Relaxed structures: GeSi2C2

Hydrostatic pressure was applied to GeSi2C2. The atoms and the lattice relaxed at each pressure.

GeSi2C2 (R3m), unstable to distortion according to a learned potential, relaxed in rev-vdW-DF2 (VASP):
{"group": "R3m", "cell": {"a": 2.911, "c": 53.24}, "sites": [["C", "3a", 0, 0, 0.1481], ["C", "3a", 0, 0, 0.4905], ["C", "3a", 0, 0, 0.7618], ["C", "3a", 0, 0, 0.9451], ["Ge", "3a", 0, 0, 0.1104], ["Ge", "3a", 0, 0, 0.339], ["Si", "3a", 0, 0, 0.2914], ["Si", "3a", 0, 0, 0.5274], ["Si", "3a", 0, 0, 0.7267], ["Si", "3a", 0, 0, 0.9096]]}

GeSi2C2 (R3m), unstable to distortion according to a learned potential, relaxed in LDA (CP2K):
{"group": "R3m", "cell": {"a": 2.864, "c": 51.504}, "sites": [["C", "3a", 0, 0, 0.149], ["C", "3a", 0, 0, 0.4914], ["C", "3a", 0, 0, 0.7622], ["C", "3a", 0, 0, 0.944], ["Ge", "3a", 0, 0, 0.1106], ["Ge", "3a", 0, 0, 0.339], ["Si", "3a", 0, 0, 0.2907], ["Si", "3a", 0, 0, 0.5292], ["Si", "3a", 0, 0, 0.7262], ["Si", "3a", 0, 0, 0.9077]]}

GeSi2C2 (R3m), at 1.5 GPa, relaxed in rev-vdW-DF2 (VASP):
{"group": "R3m", "cell": {"a": 2.899, "c": 52.342}, "sites": [["C", "3a", 0, 0, 0.0559], ["C", "3a", 0, 0, 0.2382], ["C", "3a", 0, 0, 0.5084], ["C", "3a", 0, 0, 0.851], ["Ge", "3a", 0, 0, 0.6612], ["Ge", "3a", 0, 0, 0.8892], ["Si", "3a", 0, 0, 0.092], ["Si", "3a", 0, 0, 0.2739], ["Si", "3a", 0, 0, 0.471], ["Si", "3a", 0, 0, 0.7093]]}

GeSi2C2 (R3m), at 1.5 GPa, relaxed in LDA (CP2K):
{"group": "R3m", "cell": {"a": 2.854, "c": 51.162}, "sites": [["C", "3a", 0, 0, 0.0561], ["C", "3a", 0, 0, 0.238], ["C", "3a", 0, 0, 0.5084], ["C", "3a", 0, 0, 0.8509], ["Ge", "3a", 0, 0, 0.6608], ["Ge", "3a", 0, 0, 0.8894], ["Si", "3a", 0, 0, 0.0925], ["Si", "3a", 0, 0, 0.2742], ["Si", "3a", 0, 0, 0.4705], ["Si", "3a", 0, 0, 0.7093]]}

GeSi2C2 (R3m), at 3 GPa, relaxed in rev-vdW-DF2 (VASP):
{"group": "R3m", "cell": {"a": 2.887, "c": 52.003}, "sites": [["C", "3a", 0, 0, 0.056], ["C", "3a", 0, 0, 0.2384], ["C", "3a", 0, 0, 0.5083], ["C", "3a", 0, 0, 0.8508], ["Ge", "3a", 0, 0, 0.661], ["Ge", "3a", 0, 0, 0.8892], ["Si", "3a", 0, 0, 0.0922], ["Si", "3a", 0, 0, 0.2743], ["Si", "3a", 0, 0, 0.4706], ["Si", "3a", 0, 0, 0.7092]]}

GeSi2C2 (R3m), at 3 GPa, relaxed in LDA (CP2K):
{"group": "R3m", "cell": {"a": 2.845, "c": 50.649}, "sites": [["C", "3a", 0, 0, 0.0566], ["C", "3a", 0, 0, 0.238], ["C", "3a", 0, 0, 0.5079], ["C", "3a", 0, 0, 0.8504], ["Ge", "3a", 0, 0, 0.6609], ["Ge", "3a", 0, 0, 0.8892], ["Si", "3a", 0, 0, 0.0933], ["Si", "3a", 0, 0, 0.2745], ["Si", "3a", 0, 0, 0.4696], ["Si", "3a", 0, 0, 0.7096]]}

GeSi2C2 (R3m), at 4.5 GPa, relaxed in rev-vdW-DF2 (VASP):
{"group": "R3m", "cell": {"a": 2.876, "c": 51.733}, "sites": [["C", "3a", 0, 0, 0.056], ["C", "3a", 0, 0, 0.2386], ["C", "3a", 0, 0, 0.5082], ["C", "3a", 0, 0, 0.8507], ["Ge", "3a", 0, 0, 0.6609], ["Ge", "3a", 0, 0, 0.8892], ["Si", "3a", 0, 0, 0.0923], ["Si", "3a", 0, 0, 0.2746], ["Si", "3a", 0, 0, 0.4704], ["Si", "3a", 0, 0, 0.7091]]}

GeSi2C2 (R3m), at 4.5 GPa, relaxed in LDA (CP2K):
{"group": "R3m", "cell": {"a": 2.836, "c": 50.374}, "sites": [["C", "3a", 0, 0, 0.0567], ["C", "3a", 0, 0, 0.2381], ["C", "3a", 0, 0, 0.5078], ["C", "3a", 0, 0, 0.8502], ["Ge", "3a", 0, 0, 0.6608], ["Ge", "3a", 0, 0, 0.8892], ["Si", "3a", 0, 0, 0.0936], ["Si", "3a", 0, 0, 0.2747], ["Si", "3a", 0, 0, 0.4693], ["Si", "3a", 0, 0, 0.7096]]}

GeSi2C2 (R3m), at 6 GPa, relaxed in rev-vdW-DF2 (VASP):
{"group": "R3m", "cell": {"a": 2.865, "c": 51.457}, "sites": [["C", "3a", 0, 0, 0.0561], ["C", "3a", 0, 0, 0.2387], ["C", "3a", 0, 0, 0.508], ["C", "3a", 0, 0, 0.8506], ["Ge", "3a", 0, 0, 0.6608], ["Ge", "3a", 0, 0, 0.8892], ["Si", "3a", 0, 0, 0.0925], ["Si", "3a", 0, 0, 0.2749], ["Si", "3a", 0, 0, 0.4701], ["Si", "3a", 0, 0, 0.7091]]}

GeSi2C2 (R3m), at 6 GPa, relaxed in LDA (CP2K):
{"group": "R3m", "cell": {"a": 2.826, "c": 50.179}, "sites": [["C", "3a", 0, 0, 0.0567], ["C", "3a", 0, 0, 0.2383], ["C", "3a", 0, 0, 0.5077], ["C", "3a", 0, 0, 0.8502], ["Ge", "3a", 0, 0, 0.6607], ["Ge", "3a", 0, 0, 0.8892], ["Si", "3a", 0, 0, 0.0936], ["Si", "3a", 0, 0, 0.2749], ["Si", "3a", 0, 0, 0.4691], ["Si", "3a", 0, 0, 0.7095]]}
